Relaxed structures: BeSe

In BeSe, every Se atom was replaced by S or Te. Each began in the structure of BeSe, and the atoms and the lattice relaxed within its symmetry.

BeSe (F-43m), relaxed in PBEsol (Quantum ESPRESSO):
{"group": "F-43m", "cell": {"a": 5.123}, "sites": [["Be", "4a", 0, 0, 0], ["Se", "4c", 0.25, 0.25, 0.25]]}

BeSe (F-43m), relaxed in revTPSS (VASP):
{"group": "F-43m", "cell": {"a": 5.166}, "sites": [["Be", "4a", 0, 0, 0], ["Se", "4c", 0.25, 0.25, 0.25]]}

BeS (F-43m), relaxed in revTPSS (VASP):
{"group": "F-43m", "cell": {"a": 4.875}, "sites": [["Be", "4a", 0, 0, 0], ["S", "4c", 0.25, 0.25, 0.25]]}

BeTe (F-43m), relaxed in revTPSS (VASP):
{"group": "F-43m", "cell": {"a": 5.647}, "sites": [["Be", "4a", 0, 0, 0], ["Te", "4c", 0.25, 0.25, 0.25]]}

BeS (F-43m), held on the lattice of BeSe, relaxed in PBEsol (Quantum ESPRESSO):
{"group": "F-43m", "cell": {"a": 5.123}, "sites": [["Be", "4a", 0, 0, 0], ["S", "4c", 0.25, 0.25, 0.25]]}

BeS (F-43m), held on the lattice of BeSe, relaxed in revTPSS (VASP):
{"group": "F-43m", "cell": {"a": 5.166}, "sites": [["Be", "4a", 0, 0, 0], ["S", "4c", 0.25, 0.25, 0.25]]}
